Relaxed structures: BiSbSeTe2

In a sheet of BiSbSeTe2, a fraction x of the Se atoms was replaced by S. Every composition used one cell of 15 atoms with 3 of these sites, and the atoms and the in-plane lattice relaxed.

A sheet of BiSbSeTe2, relaxed in LDA (VASP):
15
Lattice="0 7.2625 0 -6.2895 -3.6313 0 0 0 20.319" pbc="T T F"
Se -4.193 -2.421 6.537
Se -2.097 1.21 6.537
Se 0 4.842 6.537
Bi -2.097 -1.21 8.022
Bi -4.193 2.421 8.022
Bi 0 2.421 8.022
Te -4.193 0 10.12
Te 0 0 10.12
Te -2.097 3.631 10.12
Sb -4.193 -2.421 12.091
Sb -2.097 1.21 12.091
Sb 0 4.842 12.091
Te -2.097 -1.21 13.8
Te -4.193 2.421 13.8
Te 0 2.421 13.8

A sheet of Bi3Sb3Se2STe6, relaxed in LDA (VASP):
15
Lattice="0 7.24 0 -6.27 -3.62 0 0 0 20.3369" pbc="T T F"
Se -2.09 1.207 6.525
Se 0 4.827 6.525
S -4.18 -2.413 6.698
Bi -6.247 -1.22 8.007
Bi -2.113 -1.22 8.007
Bi -4.18 2.439 8.007
Te -4.18 0.015 10.112
Te -0.013 -0.008 10.112
Te -2.077 3.612 10.112
Sb -4.18 -2.413 12.081
Sb -2.09 1.207 12.093
Sb 0 4.827 12.093
Te -6.264 -1.21 13.806
Te -2.096 -1.21 13.806
Te -4.18 2.421 13.806

A sheet of Bi3Sb3SeS2Te6, relaxed in LDA (VASP):
15
Lattice="0 7.2181 0 -6.251 -3.609 0 0 0 20.3088" pbc="T T F"
Se 0 4.812 6.494
S -4.167 -2.406 6.668
S -2.084 1.203 6.668
Bi -2.106 -1.19 7.973
Bi -4.145 2.419 7.973
Bi 0 2.38 7.973
Te -4.181 0.008 10.085
Te -2.07 3.617 10.085
Te 0 7.203 10.085
Sb -4.167 -2.406 12.064
Sb -2.084 1.203 12.064
Sb 0 4.812 12.077
Te -2.09 -1.199 13.792
Te -4.161 2.41 13.792
Te 0 2.399 13.792

A sheet of BiSbSTe2, relaxed in LDA (VASP):
15
Lattice="0 7.1969 0 -6.2327 -3.5985 0 0 0 20.2808" pbc="T T F"
S -4.155 -2.399 6.639
S -2.078 1.199 6.639
S 0 4.798 6.639
Bi -2.078 -1.199 7.938
Bi -4.155 2.399 7.938
Bi 0 2.399 7.938
Te -4.155 0 10.057
Te 0 0 10.057
Te -2.078 3.598 10.057
Sb -4.155 -2.399 12.047
Sb -2.078 1.199 12.047
Sb 0 4.798 12.047
Te -2.078 -1.199 13.777
Te -4.155 2.399 13.777
Te 0 2.399 13.777
